Relaxed structures from a DFT study of W on Al's site in AlN (P63mc)

They can include metastable forms and reference structures, such as a clean host or a free molecule. Learned potentials proposed many of the starting structures, and made any amorphous part.

A periodic cell (Al31N32W, net moment 3 μB), relaxed in HSE06:
64
Lattice="7.7677 2.6908 -4.9791 -1.5535 8.0724 -4.9791 7.7677 2.6908 4.9791" pbc="T T T"
N 4.659 9.877 -8.06
N 7.776 9.86 -8.046
Al 3.117 8.974 -7.467
Al 6.207 8.979 -7.469
N 4.645 6.287 -5.574
N 7.72 6.438 -5.616
N 3.145 8.975 -5.571
N 6.204 8.995 -5.576
N 9.334 8.976 -5.573
N 10.874 11.644 -5.573
W 7.885 4.423 -5.122
Al 4.616 4.502 -4.971
Al 3.1 7.18 -4.986
Al 6.176 7.206 -4.971
Al 9.316 7.187 -4.976
Al 7.771 9.85 -4.993
Al 4.67 9.879 -4.98
Al 10.872 9.867 -4.976
Al 12.411 12.554 -4.975
N 1.555 4.487 -3.087
N 4.649 4.49 -3.072
N 10.885 4.48 -3.066
N 3.105 7.176 -3.088
N 6.204 7.183 -3.072
N 9.311 7.17 -3.081
N 12.404 7.19 -3.099
N 7.772 9.841 -3.102
N 4.66 9.864 -3.086
N 10.865 9.872 -3.076
N 13.957 9.881 -3.1
N 7.772 4.48 -3.009
Al -0.017 3.64 -2.51
Al 3.102 3.586 -2.492
Al 6.207 3.595 -2.483
Al 9.329 3.584 -2.468
Al 1.566 6.275 -2.485
Al 4.655 6.281 -2.493
Al 7.758 6.279 -2.484
Al 10.863 6.279 -2.49
Al 3.116 8.96 -2.486
Al 6.213 8.975 -2.492
Al 9.323 8.957 -2.49
Al 12.418 8.976 -2.491
N 1.769 0.771 -0.664
N 3.103 3.585 -0.594
N 6.208 3.6 -0.57
N 9.324 3.585 -0.559
N 13.822 6.24 -0.633
N 4.651 6.285 -0.597
N 7.754 6.277 -0.57
N 10.848 6.274 -0.597
N 9.337 8.933 -0.594
N 6.214 8.977 -0.593
Al 3.173 1.8 0.019
Al 4.648 4.499 -0.01
Al 7.765 4.486 0.019
Al 10.89 4.489 -0.014
Al 6.196 7.18 -0.011
Al 9.316 7.16 -0.002
Al 7.799 9.802 0.018
N 10.899 4.494 1.877
N 7.776 4.48 1.993
Al 9.387 3.549 2.422
Al 6.161 3.577 2.472
